Relaxed structures: CsCl

Films of CsCl with (001) faces were cut to different thicknesses. Each has the bulk's composition, and bare surfaces. The in-plane lattice was held at the bulk's, and all atoms relaxed.

CsCl (Fm-3m), relaxed in PBE+D3 (SIESTA):
{"group": "Fm-3m", "cell": {"a": 7.046}, "sites": [["Cl", "4b", 0, 0, 0.5], ["Cs", "4a", 0, 0, 0]]}

The (001) surface of CsCl (Fm-3m), 3.4 Å film, relaxed in PBEsol (GPAW):
2
Lattice="4.8703 0 0 0 4.8703 0 0 0 13" pbc="T T F"
Cl 0 0 6.5
Cs 2.435 2.435 6.5

The (001) surface of CsCl (Fm-3m), 3.4 Å film, relaxed in PBE (Quantum ESPRESSO):
2
Lattice="4.9969 0 0 0 4.9969 0 0 0 13" pbc="T T F"
Cl 0 0 6.5
Cs 2.498 2.498 6.5

The (001) surface of CsCl (Fm-3m), 3.4 Å film, relaxed in PBE+D3 (SIESTA):
2
Lattice="4.9823 0 0 0 4.9823 0 0 0 13" pbc="T T F"
Cl 0 0 6.5
Cs 2.491 2.491 6.5

The (001) surface of CsCl (Fm-3m), 6.9 Å film, relaxed in PBE (Quantum ESPRESSO):
4
Lattice="4.9969 0 0 0 4.9969 0 0 0 16.4497" pbc="T T F"
Cl 0 0 6.522
Cs 2.498 2.498 6.484
Cl 2.498 2.498 9.928
Cs 0 0 9.965

The (001) surface of CsCl (Fm-3m), 6.9 Å film, relaxed in PBE+D3 (SIESTA):
4
Lattice="4.9823 0 0 0 4.9823 0 0 0 16.4497" pbc="T T F"
Cl 0 0 6.524
Cs 2.491 2.491 6.482
Cl 2.491 2.491 9.926
Cs 0 0 9.968

The (001) surface of CsCl (Fm-3m), 10.3 Å film, relaxed in PBE (Quantum ESPRESSO):
6
Lattice="4.9969 0 0 0 4.9969 0 0 0 19.8994" pbc="T T F"
Cs 2.498 2.498 6.448
Cl 0 0 6.454
Cs 0 0 9.95
Cl 2.498 2.498 9.95
Cl 0 0 13.445
Cs 2.498 2.498 13.452

The (001) surface of CsCl (Fm-3m), 10.3 Å film, relaxed in PBE+D3 (SIESTA):
6
Lattice="4.9823 0 0 0 4.9823 0 0 0 19.8994" pbc="T T F"
Cs 2.491 2.491 6.45
Cl 0 0 6.453
Cs 0 0 9.95
Cl 2.491 2.491 9.95
Cl 0 0 13.447
Cs 2.491 2.491 13.45

The (001) surface of CsCl (Fm-3m), 13.8 Å film, relaxed in PBEsol (GPAW):
8
Lattice="4.8703 0 0 0 4.8703 0 0 0 23.3491" pbc="T T F"
Cl 0 0 6.539
Cs 2.435 2.435 6.517
Cl 2.435 2.435 9.924
Cs 0 0 9.953
Cl 0 0 13.425
Cs 2.435 2.435 13.396
Cs 0 0 16.832
Cl 2.435 2.435 16.81

The (001) surface of CsCl (Fm-3m), 13.8 Å film, relaxed in PBE (Quantum ESPRESSO):
8
Lattice="4.9969 0 0 0 4.9969 0 0 0 23.3491" pbc="T T F"
Cl 0 0 6.415
Cs 2.498 2.498 6.399
Cs 0 0 9.908
Cl 2.498 2.498 9.885
Cs 2.498 2.498 13.441
Cl 0 0 13.464
Cl 2.498 2.498 16.934
Cs 0 0 16.95

The (001) surface of CsCl (Fm-3m), 13.8 Å film, relaxed in PBE+D3 (SIESTA):
8
Lattice="4.9823 0 0 0 4.9823 0 0 0 23.3491" pbc="T T F"
Cl 0 0 6.424
Cs 2.491 2.491 6.409
Cs 0 0 9.915
Cl 2.491 2.491 9.889
Cs 2.491 2.491 13.434
Cl 0 0 13.46
Cs 0 0 16.94
Cl 2.491 2.491 16.925
